Magnetic moments of Sr2GdRuO6 (P21/c)

The starting structure is Materials Project mp-16796.

VASP relaxed the atoms and the lattice in PBE+U, with PBE PAW potentials (O, Sr_sv, Ru_pv, Gd), a 520 eV cutoff, Gaussian smearing of 0.05 eV, U = 6 eV on Gd f and 5×4×3 k-points along the computed cell's own vectors. The spins are collinear and spin–orbit coupling is left out, so no moment has an orbital part. An atom's moment is the part within a sphere round it, so the atoms' moments needn't add up to the cell's. In a test, a search of spin orders like the one below ended with antiparallel spins for three in four known antiferromagnets, and with parallel ones for seven in eight ferromagnets.

Computing times, on virtual CPUs of a shared Intel Xeon server
Method | k-points | Work | Runs | Total CPU time
PBE+U (VASP) | 5×4×3 | 1 cell of 20 atoms, relaxed | 6 | 8.3 h
A total includes any relaxation, mostly from another method's geometry, and further runs for band edges, spin states, other properties or references, whose cells and meshes can differ.

The PBE+U formation energy is against the pure elements, each relaxed by the same method. It includes the fitted corrections of Wang et al. (2021) that the Materials Project uses: −0.687 eV for each O. In a test on known compounds, such values lay typically 0.05 eV per atom from measured enthalpies, and over 0.18 in one case of ten. It doesn't show whether the crystal is stable against other compounds.

Property | Method and value
Net spin moment of the 20-atom cell | PBE+U gives 0.00 μB
Formation energy | PBE+U gives −2.843 eV/atom
Volume | PBE+U gives 14.28 Å³ per atom

In PBE+U the state given has antiparallel spins that cancel, and a gap at the computed k-points. Its spins started with sizes of 2 μB on Ru and 7 μB on Gd. The crystal was first relaxed from a start with parallel spins, and two other patterns of signs were then tried at that geometry. The lower lay 30 meV per atom of Gd or Ru below the first state, so it was relaxed in its turn and is the one given. The first had parallel spins, with a net moment of 20.00 μB for this cell. An order that wasn't tried may lie lower. The relaxation kept the symmetry of the atoms and their starting spins. Any distortions of under 0.02 Å were then averaged out.

The crystal is monoclinic (P21/c). Its 20-atom cell in POSCAR format:
Sr2GdRuO6
1.0
5.8354 0 0.0029
0 5.9117 0
-5.7648 0 8.2782
O Sr Ru Gd
12 4 2 2
Direct
0.1914 0.4786 0.269
0.8086 0.9786 0.231
0.8086 0.5214 0.731
0.1914 0.0214 0.769
0.3516 0.2294 0.5431
0.6484 0.7294 0.9569
0.6484 0.7706 0.4569
0.3516 0.2706 0.0431
0.2709 0.8049 0.0402
0.7291 0.3049 0.4598
0.7291 0.1951 0.9598
0.2709 0.6951 0.5402
0.2603 0.4614 0.7508
0.7397 0.9614 0.7492
0.2603 0.0386 0.2508
0.7397 0.5386 0.2492
0.5 0 0
0.5 0.5 0.5
0 0 0.5
0 0.5 0

Spin moments in μB, in the same order of atoms:
PBE+U: −0.10 0.10 −0.10 0.10 −0.08 0.08 −0.08 0.08 0.09 −0.09 0.09 −0.09 0.00 0.00 0.00 0.00 1.93 −1.93 −6.84 6.84